Computed properties of TiPdNiAl (P-6m2)

TiPdNiAl was built from HfPdNiAl (P-6m2) by replacing Hf by Ti.

r2SCAN: meta-GGA DFT (VASP), gave the structure
RPA@r2SCAN: random-phase approximation (VASP), at the r2SCAN geometry
PET-OMat-S: machine-learned potential, relaxed for itself
TM: meta-GGA DFT (VASP), relaxed for itself

Computing times, on virtual CPUs of a shared Intel Xeon server
Method | k-points | One run
r2SCAN (VASP) | 11×11×5 | not given
r2SCAN (GPAW) | 11×11×5 | 3.4 min on 6 CPUs
LAK (VASP) | 11×11×5 | not given
TM (VASP) | 11×11×5 | not given
RPA@r2SCAN (VASP) | n/a | not given
PET-OMat-S | n/a | under 1 s on 1 CPU
One run is the wall time to compute the 8-atom cell from scratch, at fixed geometry with those k-points, plus any analysis of its bands, orbitals and charges, which differs between methods. The RPA's time for a cell covers about twenty starts of its program, on the primitive cell and several k-meshes, which count as one run.

The properties listed below are for a state with no moment on Ni. The RPA's numerical error is about 5 meV per atom in a crystal with a clear gap and 15 in one without, or at times three times that, so it doesn't resolve smaller differences. Its formation energies count from magnetic elements whose own energies can be 0.1 to 0.2 eV per atom off. TM is Tao and Mo's meta-GGA, which comes from an expansion of the density matrix. The density of states is a broadened average over interpolated bands, and can be 20% or more from the value at the Fermi level itself.

Property | r2SCAN | RPA@r2SCAN | PET-OMat-S | TM
Formation energy (eV/atom) | −0.616 | −0.578 | −0.611 | −0.544
Volume per atom (Å³) | 14.46 | n/a | 14.73 | 14.33
Bulk modulus (GPa) | n/a | n/a | 148 | n/a
Density of states at E_F (states/eV per atom) | 0.68 | n/a | n/a | 0.72

It has no band gap in r2SCAN, and the states at the Fermi level are mainly Ti d and Ni d.

At 0 K, PET-OMat-S finds no imaginary vibration in a supercell of 32 atoms.

The crystal is hexagonal (P-6m2). Its primitive cell in POSCAR format:
TiPdNiAl
1.0
4.0927 0 0
-2.0464 3.5444 0
0 0 7.9749
Al Ni Pd Ti
2 2 2 2
Direct
0.6667 0.3333 0.2747
0.6667 0.3333 0.7253
0 0 0.3429
0 0 0.6571
0.3333 0.6667 0.1681
0.3333 0.6667 0.8319
0 0 0
0.3333 0.6667 0.5